Relaxed structures from a DFT study of interstitial Al in Sb2Te3 (R-3m)

They can include metastable forms and reference structures, such as a clean host or a free molecule. Learned potentials proposed many of the starting structures, and made any amorphous part.

A periodic cell (AlSb20Te30, charge +3), relaxed in r2SCAN+rVV10:
51
Lattice="10.7161 -3.7122 0 -4.2864 2.4748 -10.3073 0 14.8487 0" pbc="T T T"
Te 4.339 2.58 -10.258
Te -2.151 6.092 -10.304
Te 2.143 6.177 -10.283
Te -0.037 9.83 -10.289
Te 2.117 13.608 -10.263
Te -4.273 17.314 -10.303
Sb 2.309 1.392 -8.494
Sb -2.158 8.366 -8.488
Sb 6.37 8.618 -8.463
Sb 4.126 12.472 -8.521
Sb -2.144 16.151 -8.456
Sb 0.043 12.255 -8.367
Sb 0.041 4.907 -8.316
Sb 2.116 8.622 -8.287
Sb 6.446 1.169 -8.245
Sb 4.318 5.026 -8.203
Te 4.247 -0.009 -6.666
Te 6.437 11.116 -6.661
Te -0.016 14.825 -6.657
Te -2.137 3.676 -6.627
Te 2.159 3.711 -6.607
Te 6.437 3.697 -6.599
Te -0.043 7.386 -6.634
Te 4.279 7.487 -6.582
Te -2.198 11.093 -6.63
Te 2.134 11.131 -6.648
Al -2.154 13.578 -5.837
Te 6.474 -1.203 -3.668
Te 4.31 2.425 -3.708
Te 8.597 2.445 -3.697
Te 0 2.461 -3.671
Te 6.434 6.13 -3.677
Te 2.197 6.153 -3.735
Te 0.001 9.843 -3.68
Te 4.288 9.863 -3.694
Te 2.165 13.546 -3.722
Te 8.57 9.931 -3.282
Sb 2.141 1.16 -2.074
Sb 0.069 5.007 -2.087
Sb 4.257 12.39 -2.066
Sb 6.432 1.294 -1.969
Sb 4.306 4.879 -1.986
Sb 8.57 4.917 -1.966
Sb 2.111 8.64 -2.005
Sb 8.56 -2.235 -1.87
Sb 6.257 8.531 -1.936
Sb 0.1 12.216 -1.833
Te 4.303 -0.012 -0.01
Te 10.711 3.669 -0.002
Te 8.558 7.397 -0.01
Te 2.192 11.091 -0.013

A periodic cell (AlSb20Te30, charge +1), relaxed in r2SCAN+rVV10:
51
Lattice="10.7161 -3.7122 0 -4.2864 2.4748 -10.3073 0 14.8487 0" pbc="T T T"
Te -0.043 9.869 -10.273
Te 2.156 13.689 -10.229
Sb 6.478 8.613 -8.617
Sb 4.251 4.846 -8.379
Sb -2.181 8.575 -8.391
Sb 2.102 8.698 -8.372
Sb 4.284 12.394 -8.369
Sb -2.101 16.126 -8.376
Sb 6.42 1.198 -8.335
Sb 0.002 4.987 -8.321
Sb 0.056 12.448 -8.349
Sb 2.14 1.294 -8.223
Te 6.369 3.678 -6.658
Te 4.383 7.437 -6.728
Te -0.044 7.472 -6.658
Te -2.209 11.119 -6.723
Te 6.449 11.074 -6.743
Te 2.119 11.173 -6.655
Te 4.266 0.02 -6.608
Te -2.157 3.743 -6.624
Te 2.118 3.8 -6.551
Te -0.015 14.885 -6.585
Al 6.424 8.662 -5.167
Te 0.024 2.397 -3.795
Te 2.156 6.157 -3.766
Te 6.494 -1.202 -3.701
Te 4.302 2.451 -3.732
Te 8.599 2.457 -3.742
Te 0.032 9.861 -3.702
Te 2.19 13.571 -3.695
Te 6.416 6.251 -3.605
Te 4.363 9.926 -3.614
Te 8.478 9.89 -3.625
Sb 0.005 4.904 -2.118
Sb 8.607 -2.363 -1.972
Sb 2.14 1.211 -2.029
Sb 6.441 1.284 -2.029
Sb 4.243 4.917 -1.985
Sb 8.579 4.935 -1.981
Sb 2.084 8.59 -1.992
Sb 0.043 12.338 -1.982
Sb 4.321 12.48 -1.954
Sb 6.378 8.729 -1.724
Te -0.014 7.355 -0.115
Te 2.193 11.168 -0.075
Te 4.293 0.044 -0.008
Te 8.572 0.004 -0.024
Te 2.14 3.677 -0.035
Te 6.413 3.746 -0.035
Te 8.574 7.425 -0.024
Te 0.024 14.819 -0.016

A periodic cell (AlSb20Te30, charge +2, atomic moments summing to 0.5 μB), relaxed in r2SCAN+rVV10:
51
Lattice="10.7161 -3.7122 0 -4.2864 2.4748 -10.3073 0 14.8487 0" pbc="T T T"
Te -0.041 9.889 -10.268
Te 2.157 13.658 -10.248
Sb 6.471 8.636 -8.617
Sb 4.283 4.858 -8.386
Sb -2.196 8.554 -8.361
Sb 2.091 8.711 -8.37
Sb -2.08 16.118 -8.402
Sb 6.421 1.169 -8.336
Sb 0.006 4.985 -8.334
Sb 4.268 12.377 -8.35
Sb 0.06 12.458 -8.343
Sb 2.152 1.279 -8.244
Te 6.378 3.668 -6.658
Te 4.373 7.45 -6.71
Te -2.226 11.15 -6.711
Te 6.453 11.082 -6.721
Te 4.271 0.012 -6.611
Te -2.146 3.717 -6.641
Te 2.134 3.773 -6.603
Te -0.046 7.465 -6.647
Te 2.109 11.167 -6.637
Te -0.013 14.889 -6.605
Al 6.427 8.662 -5.173
Te 6.477 -1.185 -3.691
Te 0.007 2.421 -3.747
Te 4.293 2.473 -3.708
Te 8.592 2.467 -3.743
Te 2.161 6.155 -3.742
Te 0.035 9.872 -3.714
Te 2.188 13.578 -3.706
Te 6.414 6.245 -3.627
Te 4.375 9.894 -3.634
Te 8.486 9.877 -3.644
Sb -0.006 4.917 -2.106
Sb 8.574 -2.378 -1.967
Sb 2.136 1.211 -2.017
Sb 6.442 1.314 -2.018
Sb 4.228 4.924 -1.952
Sb 8.594 4.951 -2
Sb 2.084 8.585 -2.006
Sb 0.056 12.331 -1.982
Sb 4.335 12.493 -1.982
Sb 6.387 8.697 -1.731
Te -0.011 7.38 -0.105
Te 2.186 11.151 -0.08
Te 4.301 0.034 -0.016
Te 8.576 0.005 -0.024
Te 2.131 3.687 -0.028
Te 6.426 3.749 -0.025
Te 8.575 7.428 -0.023
Te 0.007 14.82 -0.02

A periodic cell (AlSb20Te30, charge +3), relaxed in r2SCAN+rVV10:
51
Lattice="10.7161 -3.7122 0 -4.2864 2.4748 -10.3073 0 14.8487 0" pbc="T T T"
Te -2.16 6.166 -10.302
Te 2.161 6.212 -10.299
Te 2.149 13.628 -10.253
Te -0.027 9.901 -10.248
Sb 6.469 8.656 -8.595
Sb 4.315 4.866 -8.354
Sb -2.072 16.108 -8.415
Sb 6.422 1.14 -8.323
Sb 2.166 1.258 -8.258
Sb 0.017 4.975 -8.318
Sb -2.202 8.526 -8.317
Sb 2.087 8.719 -8.341
Sb 4.261 12.359 -8.314
Sb 0.055 12.466 -8.317
Te 4.368 7.456 -6.659
Te 6.452 11.094 -6.677
Te -2.247 11.175 -6.676
Te 4.275 -0.007 -6.597
Te -2.137 3.691 -6.643
Te 2.152 3.73 -6.625
Te 6.401 3.651 -6.635
Te -0.03 7.451 -6.616
Te 2.105 11.164 -6.603
Te -0.015 14.895 -6.614
Al 6.434 8.659 -5.157
Te 6.463 -1.179 -3.676
Te -0.008 2.456 -3.688
Te 4.283 2.494 -3.666
Te 8.588 2.478 -3.712
Te 2.158 6.142 -3.696
Te 0.038 9.87 -3.709
Te 8.495 9.868 -3.65
Te 2.175 13.581 -3.698
Te 6.408 6.227 -3.633
Te 4.393 9.859 -3.637
Sb -0.021 4.928 -2.05
Sb 8.547 -2.388 -1.953
Sb 2.126 1.209 -1.995
Sb 6.439 1.333 -1.989
Sb 8.6 4.965 -1.998
Sb 2.088 8.571 -1.993
Sb 0.055 12.314 -1.971
Sb 4.346 12.506 -1.997
Sb 4.214 4.926 -1.896
Sb 6.392 8.669 -1.718
Te -0.005 7.407 -0.057
Te 2.173 11.134 -0.062
Te 4.304 0.018 -0.009
Te 8.575 0.001 -0.002
Te 8.574 7.424 -0.003
Te 10.702 11.108 -0.013

A periodic cell (AlSb20Te30, charge +1), relaxed in r2SCAN+rVV10:
51
Lattice="10.7161 -3.7122 0 -4.2864 2.4748 -10.3073 0 14.8487 0" pbc="T T T"
Te -2.173 6.205 -10.279
Te -4.226 9.867 -10.278
Te -0.03 9.852 -10.289
Al -2.141 8.648 -9.248
Sb 2.143 1.195 -8.402
Sb 0.046 4.848 -8.437
Sb 4.261 4.916 -8.405
Sb 6.399 8.75 -8.397
Sb 4.223 12.35 -8.402
Sb -2.176 16.095 -8.409
Sb 6.371 1.164 -8.343
Sb 2.21 8.585 -8.344
Sb -0.024 12.411 -8.343
Te 4.212 -0.053 -6.667
Te 2.125 3.625 -6.715
Te -2.167 3.697 -6.692
Te 4.342 7.426 -6.668
Te 2.076 11.145 -6.663
Te 6.341 11.213 -6.694
Te -0.001 14.897 -6.704
Te 6.114 3.533 -6.558
Te 0.401 7.073 -6.556
Sb -2.057 8.689 -6.597
Te -2.237 11.66 -6.519
Te 4.299 9.872 -3.79
Te 6.438 -1.261 -3.728
Te 8.582 2.436 -3.726
Te -0.012 2.474 -3.729
Te 4.258 2.454 -3.7
Te 2.249 6.131 -3.673
Te 6.416 6.156 -3.717
Te 0.023 9.885 -3.738
Te 8.59 9.969 -3.668
Te 2.112 13.578 -3.749
Sb 2.129 1.167 -2.125
Sb 8.535 4.977 -2.107
Sb 2.17 8.683 -2.081
Sb 6.45 8.745 -2.094
Sb 8.547 -2.451 -1.969
Sb 6.403 1.206 -2.018
Sb -0.03 4.913 -2.048
Sb 4.296 4.934 -1.969
Sb 4.28 12.357 -2.045
Sb -0.002 12.39 -1.947
Te 4.269 -0.068 -0.101
Te 8.565 0.022 -0.062
Te 8.523 7.417 -0.081
Te 2.135 11.134 -0.07
Te 6.38 11.131 -0.084
Te 6.468 3.679 -0.03
Te 10.693 11.13 -0.033

A periodic cell (AlSb38Te57, charge +2, atomic moments summing to 0.5 μB), relaxed in r2SCAN+rVV10:
96
Lattice="-4.2864 9.8991 -10.3073 -15.0026 3.7122 0 -4.2864 12.3739 10.3073" pbc="T T T"
Te -4.298 9.9 -10.286
Sb -12.881 12.342 -8.336
Sb -17.173 12.368 -8.342
Sb -8.576 12.389 -8.277
Te -15.009 11.135 -6.656
Te -17.13 14.845 -6.675
Te -12.862 14.825 -6.671
Te -8.588 14.881 -6.657
Te -4.271 7.406 -6.635
Te -10.721 11.142 -6.629
Te -6.405 11.157 -6.634
Te -10.741 6.164 -3.672
Te -6.424 6.179 -3.676
Te -12.875 9.917 -3.672
Te -8.573 9.901 -3.689
Te -4.269 9.898 -3.679
Te -15.028 13.647 -3.65
Te -6.42 13.635 -3.682
Te -17.143 17.333 -3.668
Te -17.143 9.904 -3.646
Te -10.718 13.645 -3.649
Te -8.557 17.328 -3.625
Te -12.868 17.415 -3.572
Sb -12.867 4.949 -1.956
Sb -8.57 4.93 -2.032
Sb -4.268 4.982 -1.965
Sb -14.977 8.669 -1.965
Sb -10.722 8.659 -2.03
Sb -6.422 8.66 -2.019
Sb -17.159 12.374 -1.974
Sb -12.87 12.412 -2.015
Sb -8.562 12.38 -2.014
Sb -19.269 16.108 -2.039
Sb -6.426 16.087 -1.96
Sb -15.053 16.089 -1.931
Sb -10.636 16.1 -1.918
Sb -17.177 19.784 -1.93
Sb -8.531 19.79 -1.919
Sb -12.849 19.803 -1.647
Te -8.576 7.381 -0.07
Te -10.75 11.152 -0.071
Te -6.405 11.15 -0.051
Te -10.713 3.709 0.005
Te -6.432 3.709 0
Te -2.147 3.713 -0.004
Te -12.85 7.425 -0.02
Te -4.296 7.441 -0.009
Te -14.998 11.138 0.006
Te -8.57 14.839 -0.012
Te -17.163 14.859 0.005
Te -12.86 14.854 0.018
Te -19.269 18.551 0.002
Te -21.439 22.272 -0.003
Te -17.141 22.258 0.013
Te -15.029 18.546 0.056
Te -10.684 18.545 0.073
Te -12.855 22.314 0.072
Sb -8.585 9.893 1.652
Sb -10.713 6.117 1.921
Sb -6.483 6.132 1.936
Sb -12.902 9.907 1.922
Sb -4.255 9.916 1.932
Sb -10.796 13.596 1.928
Sb -6.378 13.608 1.938
Sb -14.997 6.185 1.956
Sb -17.163 9.916 1.963
Sb -15.003 13.608 1.967
Sb -17.164 17.301 2.047
Sb -12.871 17.319 2.018
Sb -8.563 17.284 2.018
Sb -19.276 21.039 1.977
Sb -15.013 21.038 2.021
Sb -10.709 21.036 2.031
Te -15.003 8.678 3.625
Te -10.646 8.688 3.588
Te -6.517 8.701 3.596
Te -8.561 12.28 3.577
Te -17.155 12.382 3.639
Te -12.873 12.368 3.636
Te -19.294 16.073 3.675
Te -15.007 16.06 3.688
Te -10.716 16.053 3.654
Te -6.404 16.051 3.655
Te -17.163 19.799 3.683
Te -12.859 19.798 3.694
Al -8.574 9.896 5.155
Te -14.994 11.129 6.669
Te -10.625 11.095 6.715
Te -6.503 11.105 6.723
Te -17.148 14.831 6.68
Te -12.843 14.81 6.658
Te -8.574 14.873 6.676
Te -19.308 18.563 6.675
Sb -14.986 13.595 8.344
Sb -10.663 13.661 8.375
Sb -6.436 13.679 8.386

A periodic cell (AlSb38Te57, charge +3), relaxed in r2SCAN+rVV10:
96
Lattice="-4.2864 9.8991 -10.3073 -15.0026 3.7122 0 -4.2864 12.3739 10.3073" pbc="T T T"
Te -19.271 13.642 -10.262
Sb -12.887 12.346 -8.317
Sb -17.132 12.393 -8.312
Sb -8.531 12.371 -8.277
Te -12.854 14.839 -6.682
Te -8.602 14.87 -6.653
Te -4.27 7.446 -6.608
Te -14.995 11.139 -6.599
Te -10.702 11.166 -6.605
Te -6.401 11.152 -6.601
Te -17.145 14.866 -6.626
Te -10.731 6.189 -3.683
Te -6.446 6.193 -3.71
Te -17.151 9.92 -3.683
Te -12.875 9.932 -3.691
Te -8.594 9.915 -3.699
Te -4.305 9.912 -3.697
Te -15.025 13.642 -3.727
Te -10.74 13.645 -3.7
Te -6.444 13.625 -3.715
Te -17.178 17.372 -3.74
Te -12.864 17.365 -3.696
Te -8.554 17.358 -3.653
Sb -15.082 16.136 -2.139
Sb -8.588 4.934 -2.031
Sb -4.3 4.985 -2.04
Sb -10.737 8.673 -2.014
Sb -6.452 8.682 -2.01
Sb -17.17 12.382 -1.993
Sb -12.901 12.405 -2.021
Sb -8.604 12.399 -2.023
Sb -19.345 16.086 -2.001
Sb -10.707 16.129 -2.017
Sb -6.42 16.081 -2.009
Sb -17.185 19.85 -2.011
Sb -12.856 4.976 -1.941
Sb -14.984 8.722 -1.942
Sb -12.879 19.781 -1.904
Sb -8.358 19.724 -1.78
Te -6.444 11.167 -0.057
Te -10.707 3.717 0.002
Te -6.427 3.68 0.013
Te -2.145 3.818 0.034
Te -8.596 7.428 -0.024
Te -12.866 7.456 0
Te -4.286 7.451 -0.015
Te -15.022 11.188 0
Te -10.754 11.164 -0.032
Te -17.148 14.885 -0.02
Te -12.924 14.915 0.005
Te -8.584 14.888 -0.028
Te -19.28 18.586 -0.006
Te -15.016 18.578 0.031
Te -10.723 18.577 0.017
Te -21.352 22.252 0.022
Te -17.127 22.272 0.002
Te -12.861 22.295 0.024
Sb -10.931 13.739 1.74
Sb -6.452 5.978 1.77
Sb -8.68 9.866 1.819
Sb -4.27 9.908 1.806
Sb -6.445 13.709 1.839
Sb -16.991 17.417 1.825
Sb -14.989 6.222 1.994
Sb -10.734 6.186 1.964
Sb -12.913 9.933 1.968
Sb -15.044 13.648 1.993
Sb -12.826 17.399 2.038
Sb -8.563 17.351 2.008
Sb -14.957 21.108 1.996
Sb -10.686 21.057 2.003
Sb -17.154 9.987 2.056
Sb -19.209 21.017 2.056
Te -10.731 8.687 3.623
Te -6.455 8.677 3.61
Te -12.876 12.434 3.627
Te -8.606 12.41 3.612
Te -10.719 16.098 3.648
Te -15.011 8.706 3.704
Te -17.195 12.435 3.677
Te -19.335 16.102 3.659
Te -15.018 16.137 3.669
Te -6.427 16.092 3.664
Te -17.103 19.796 3.686
Te -12.848 19.849 3.718
Al -6.495 11.141 4.432
Te -10.713 11.131 6.613
Te -14.998 11.168 6.609
Te -12.845 14.851 6.608
Te -17.13 14.855 6.678
Te -8.546 14.875 6.653
Te -19.295 18.61 6.682
Te -6.378 11.197 7
Sb -10.698 13.547 8.276
Sb -14.963 13.639 8.347
Sb -6.399 13.869 8.517

A periodic cell (AlSb38Te57, charge +1), relaxed in r2SCAN+rVV10:
96
Lattice="-4.2864 9.8991 -10.3073 -15.0026 3.7122 0 -4.2864 12.3739 10.3073" pbc="T T T"
Te -19.255 13.585 -10.225
Al -17.149 12.363 -9.2
Sb -12.776 12.357 -8.298
Sb -8.533 12.372 -8.313
Te -10.639 11.136 -6.619
Te -6.402 11.129 -6.611
Te -12.845 14.857 -6.592
Te -8.545 14.851 -6.614
Te -4.679 7.167 -6.476
Te -14.587 10.885 -6.463
Sb -17.132 12.373 -6.535
Te -17.129 15.334 -6.476
Te -10.692 6.168 -3.671
Te -17.125 9.874 -3.665
Te -8.553 9.889 -3.681
Te -4.28 9.914 -3.671
Te -14.973 13.609 -3.676
Te -10.697 13.606 -3.692
Te -6.398 13.617 -3.698
Te -12.839 17.324 -3.679
Te -8.565 17.322 -3.699
Te -6.477 6.14 -3.629
Te -12.767 9.847 -3.627
Te -17.116 17.407 -3.619
Sb -6.413 16.025 -2.076
Sb -12.839 4.971 -2.028
Sb -8.523 4.958 -1.991
Sb -14.968 8.66 -1.954
Sb -6.427 8.688 -1.958
Sb -17.136 12.372 -1.988
Sb -12.826 12.358 -1.976
Sb -8.571 12.363 -1.985
Sb -14.978 16.089 -1.977
Sb -10.711 16.068 -1.978
Sb -12.851 19.792 -1.971
Sb -8.58 19.783 -2.026
Sb -4.258 4.958 -1.928
Sb -10.675 8.653 -1.93
Sb -19.252 16.091 -1.947
Sb -17.127 19.811 -1.921
Te -6.399 3.714 0.025
Te -2.126 3.715 -0.027
Te -12.834 7.422 0.004
Te -8.515 7.417 0.027
Te -4.285 7.422 -0.013
Te -14.985 11.132 -0.013
Te -10.681 11.123 -0.02
Te -6.399 11.14 -0.025
Te -17.127 14.828 -0.02
Te -12.843 14.834 -0.006
Te -8.555 14.824 -0.015
Te -19.284 18.546 -0.002
Te -10.711 18.542 0.009
Te -14.984 18.56 0.007
Te -17.141 22.309 0.021
Te -12.84 22.28 -0.002
Te -10.758 3.689 0.098
Te -21.43 22.301 0.08
Sb -14.999 6.249 2.003
Sb -6.424 6.171 2.004
Sb -10.674 6.265 2.003
Sb -17.162 9.914 1.962
Sb -12.854 9.916 1.963
Sb -8.53 9.907 1.985
Sb -4.281 9.894 1.984
Sb -14.998 13.596 1.99
Sb -10.709 13.585 1.969
Sb -6.429 13.609 1.991
Sb -17.142 17.285 1.973
Sb -12.872 17.294 1.974
Sb -8.619 17.259 1.984
Sb -19.238 20.975 2.001
Sb -14.988 21.027 1.963
Sb -10.764 20.994 1.993
Te -15.015 8.727 3.666
Te -10.662 8.731 3.679
Te -6.407 8.665 3.693
Te -17.14 12.371 3.68
Te -12.851 12.373 3.679
Te -8.562 12.374 3.688
Te -10.74 16.017 3.677
Te -19.281 16.071 3.683
Te -15.005 16.061 3.685
Te -6.422 16.067 3.694
Te -17.107 19.73 3.673
Te -12.909 19.779 3.677
Te -14.972 11.144 6.622
Te -6.416 11.123 6.606
Te -17.132 14.844 6.612
Te -12.84 14.834 6.64
Te -8.565 14.841 6.626
Te -19.259 18.563 6.599
Te -10.704 11.141 6.659
Sb -6.457 13.646 8.224
Sb -14.969 13.603 8.295
Sb -10.707 13.594 8.375

A periodic cell (AlSb20Te30, charge +3), relaxed in r2SCAN+rVV10:
51
Lattice="10.7161 -3.7122 0 -4.2864 2.4748 -10.3073 0 14.8487 0" pbc="T T T"
Te 0.024 2.498 -10.288
Te -2.141 6.215 -10.289
Te -0.08 9.936 -10.271
Te -2.123 13.63 -10.279
Te 2.154 13.58 -10.278
Al 4.275 7.397 -9.483
Sb 6.47 1.145 -8.358
Sb 2.141 1.16 -8.323
Sb 0.012 4.919 -8.281
Sb -2.208 8.66 -8.258
Sb 4.305 12.395 -8.26
Sb 0 12.452 -8.328
Sb -2.086 16.117 -8.345
Sb 4.305 4.563 -8.248
Sb 1.836 8.894 -8.203
Sb 6.671 8.855 -8.121
Te 4.248 7.402 -6.808
Te 4.289 -0.006 -6.612
Te 2.109 3.645 -6.572
Te 6.418 3.608 -6.572
Te -2.128 3.713 -6.62
Te -0.094 7.457 -6.558
Te -0.012 14.888 -6.605
Te -2.105 11.184 -6.526
Te 2.094 11.257 -6.538
Te 6.474 11.261 -6.519
Te 8.595 2.395 -3.773
Te 6.372 6.217 -3.788
Te 0.049 9.908 -3.799
Te 6.463 -1.274 -3.704
Te 0.026 2.436 -3.685
Te 2.14 6.201 -3.693
Te 8.596 9.843 -3.687
Te 4.32 9.909 -3.7
Te 2.184 13.628 -3.667
Te 4.299 2.475 -3.644
Sb 8.544 4.953 -2.37
Sb 8.605 -2.543 -2.024
Sb 6.453 1.205 -2.024
Sb 0.012 4.892 -1.992
Sb 4.245 4.98 -1.998
Sb 2.121 8.724 -2.04
Sb 6.368 8.67 -1.978
Sb 0.038 12.396 -2.006
Sb 4.324 12.405 -1.982
Sb 2.158 1.25 -1.938
Te 8.578 -0.089 -0.001
Te 6.395 3.689 -0.024
Te 0.034 7.427 -0.03
Te 8.568 7.432 -0.009
Te 0.001 14.807 -0.009

A periodic cell (AlSb20Te30, charge +3), relaxed in HSE06:
51
Lattice="10.7161 -3.7122 0 -4.2864 2.4748 -10.3073 0 14.8487 0" pbc="T T T"
Te 4.329 2.565 -10.263
Te -2.149 6.109 -10.295
Te 2.145 6.173 -10.3
Te -0.036 9.839 -10.292
Te -4.268 17.305 -10.297
Te 2.113 13.602 -10.249
Sb 2.33 1.413 -8.51
Sb -2.16 8.343 -8.499
Sb 6.38 8.622 -8.464
Sb 4.103 12.498 -8.541
Sb -2.148 16.145 -8.455
Sb 0.049 4.901 -8.329
Sb 2.111 8.611 -8.302
Sb 0.035 12.244 -8.346
Sb 6.455 1.155 -8.249
Sb 4.323 5.03 -8.214
Te 4.252 0.012 -6.696
Te -2.133 3.682 -6.653
Te -0.038 7.377 -6.67
Te -2.193 11.11 -6.652
Te 2.126 11.121 -6.685
Te 6.444 11.105 -6.694
Te -0.023 14.799 -6.691
Te 2.169 3.724 -6.638
Te 6.433 3.688 -6.632
Te 4.276 7.484 -6.615
Al -2.158 13.583 -5.835
Te 4.307 2.438 -3.678
Te 8.588 2.45 -3.674
Te 2.193 6.15 -3.705
Te 4.273 9.854 -3.664
Te 2.183 13.551 -3.685
Te 6.479 -1.201 -3.638
Te 0.005 2.47 -3.626
Te 6.423 6.129 -3.647
Te 0.012 9.844 -3.636
Te 8.568 9.913 -3.272
Sb 2.147 1.157 -2.069
Sb 0.066 5.033 -2.09
Sb 4.259 12.396 -2.069
Sb 6.424 1.297 -1.968
Sb 4.311 4.889 -1.966
Sb 8.57 4.923 -1.955
Sb 2.107 8.639 -1.992
Sb 8.559 -2.242 -1.88
Sb 6.242 8.525 -1.931
Sb 0.102 12.204 -1.804
Te 4.302 -0.019 -0.003
Te 10.703 3.675 -0.002
Te 8.572 7.4 -0.012
Te 2.188 11.092 -0.019

A periodic cell (AlSb20Te30, charge +2, net moment 1 μB), relaxed in HSE06:
51
Lattice="10.7161 -3.7122 0 -4.2864 2.4748 -10.3073 0 14.8487 0" pbc="T T T"
Te -0.031 9.89 -10.272
Te 2.155 13.642 -10.25
Sb 6.476 8.636 -8.619
Sb 4.283 4.854 -8.39
Sb -2.192 8.555 -8.363
Sb 2.089 8.708 -8.377
Sb 4.273 12.377 -8.356
Sb -2.081 16.12 -8.411
Sb 6.424 1.158 -8.345
Sb 2.16 1.271 -8.256
Sb 0.012 4.981 -8.348
Sb 0.058 12.458 -8.342
Te 6.443 11.071 -6.758
Te -2.141 3.72 -6.686
Te 6.382 3.658 -6.711
Te -0.047 7.459 -6.689
Te 4.388 7.455 -6.74
Te -2.239 11.155 -6.745
Te 2.107 11.174 -6.686
Te -0.004 14.9 -6.655
Te 4.271 0.014 -6.648
Te 2.138 3.756 -6.643
Al 6.428 8.664 -5.173
Te 0.009 2.438 -3.71
Te 4.285 2.476 -3.667
Te 8.591 2.467 -3.704
Te 2.15 6.142 -3.699
Te 0.041 9.868 -3.665
Te 2.193 13.583 -3.658
Te 6.48 -1.178 -3.64
Te 6.415 6.256 -3.595
Te 4.384 9.885 -3.602
Te 8.474 9.874 -3.61
Sb -0.016 4.923 -2.091
Sb 8.578 -2.373 -1.964
Sb 2.131 1.216 -2.001
Sb 6.437 1.323 -2.009
Sb 8.588 4.954 -1.994
Sb 2.085 8.581 -2.007
Sb 0.055 12.334 -1.975
Sb 4.337 12.491 -1.984
Sb 4.226 4.924 -1.941
Sb 6.383 8.696 -1.728
Te -0.009 7.4 -0.1
Te 2.176 11.153 -0.079
Te 4.297 0.023 -0.021
Te 8.574 0.002 -0.021
Te 2.134 3.696 -0.022
Te 6.423 3.746 -0.027
Te 8.575 7.426 -0.02
Te 0.01 14.82 -0.017

A periodic cell (AlSb20Te30, charge +1), relaxed in HSE06:
51
Lattice="10.7161 -3.7122 0 -4.2864 2.4748 -10.3073 0 14.8487 0" pbc="T T T"
Te -2.174 6.204 -10.279
Te -4.243 9.873 -10.282
Te -0.032 9.851 -10.286
Al -2.149 8.65 -9.259
Sb 2.14 1.205 -8.399
Sb 0.059 4.861 -8.434
Sb 4.273 4.917 -8.416
Sb 6.407 8.747 -8.403
Sb 4.229 12.341 -8.406
Sb -2.18 16.088 -8.414
Sb 6.368 1.157 -8.346
Sb 2.206 8.571 -8.347
Sb -0.019 12.413 -8.347
Te 2.137 3.652 -6.751
Te 4.209 -0.058 -6.717
Te -2.165 3.695 -6.746
Te 4.336 7.43 -6.696
Te 2.083 11.141 -6.707
Te 6.338 11.198 -6.733
Te -0.008 14.891 -6.741
Te 6.115 3.517 -6.565
Te 0.404 7.074 -6.564
Sb -2.069 8.692 -6.582
Te -2.229 11.667 -6.541
Te 6.431 -1.261 -3.684
Te -0.008 2.466 -3.682
Te 4.264 2.454 -3.665
Te 8.585 2.454 -3.689
Te 2.235 6.149 -3.65
Te 6.436 6.142 -3.687
Te 0.015 9.874 -3.698
Te 4.303 9.873 -3.749
Te 2.114 13.578 -3.715
Te 8.587 9.958 -3.648
Sb 2.134 1.159 -2.128
Sb 8.529 4.983 -2.101
Sb 2.165 8.688 -2.072
Sb 6.46 8.749 -2.095
Sb 8.542 -2.457 -1.973
Sb 6.407 1.206 -2.009
Sb -0.032 4.92 -2.044
Sb 4.285 4.945 -1.976
Sb 4.278 12.363 -2.031
Sb -0.001 12.386 -1.936
Te 4.268 -0.066 -0.098
Te 8.57 0.024 -0.069
Te 8.525 7.418 -0.085
Te 2.136 11.139 -0.077
Te 6.383 11.131 -0.096
Te 6.463 3.683 -0.032
Te 10.688 11.115 -0.035

A periodic cell (AlSb20Te30, charge +3), relaxed in DD-RSH-CAM:
51
Lattice="10.7161 -3.7122 0 -4.2864 2.4748 -10.3073 0 14.8487 0" pbc="T T T"
Te 4.34 2.582 -10.262
Te -2.15 6.095 -10.301
Te 2.143 6.172 -10.297
Te -0.043 9.839 -10.286
Te 2.103 13.606 -10.255
Te -4.268 17.31 -10.3
Sb 2.319 1.4 -8.5
Sb -2.159 8.359 -8.489
Sb 6.388 8.617 -8.456
Sb 4.112 12.486 -8.528
Sb 0.037 12.25 -8.351
Sb -2.146 16.14 -8.446
Sb 0.052 4.909 -8.318
Sb 2.111 8.61 -8.294
Sb 6.447 1.165 -8.245
Sb 4.315 5.028 -8.205
Te 4.243 0.004 -6.673
Te 2.129 11.123 -6.664
Te 6.421 11.113 -6.678
Te -0.006 14.817 -6.678
Te -2.134 3.686 -6.641
Te 2.164 3.714 -6.608
Te 6.431 3.692 -6.604
Te -0.048 7.385 -6.641
Te 4.279 7.493 -6.591
Te -2.192 11.089 -6.643
Al -2.159 13.581 -5.85
Te 4.314 2.436 -3.704
Te 8.589 2.449 -3.699
Te 0.008 2.472 -3.65
Te 2.204 6.146 -3.724
Te 6.43 6.124 -3.669
Te 0.01 9.839 -3.654
Te 4.279 9.858 -3.693
Te 2.172 13.541 -3.707
Te 6.478 -1.196 -3.648
Te 8.572 9.917 -3.271
Sb 2.147 1.159 -2.081
Sb 0.065 5.023 -2.093
Sb 4.257 12.39 -2.072
Sb 6.429 1.297 -1.972
Sb 4.308 4.889 -1.979
Sb 8.567 4.917 -1.968
Sb 2.112 8.635 -2.004
Sb 8.558 -2.237 -1.872
Sb 6.245 8.528 -1.936
Sb 0.111 12.213 -1.823
Te 4.302 -0.017 -0.003
Te 10.705 3.674 -0.002
Te 8.569 7.396 -0.007
Te 2.199 11.087 -0.016
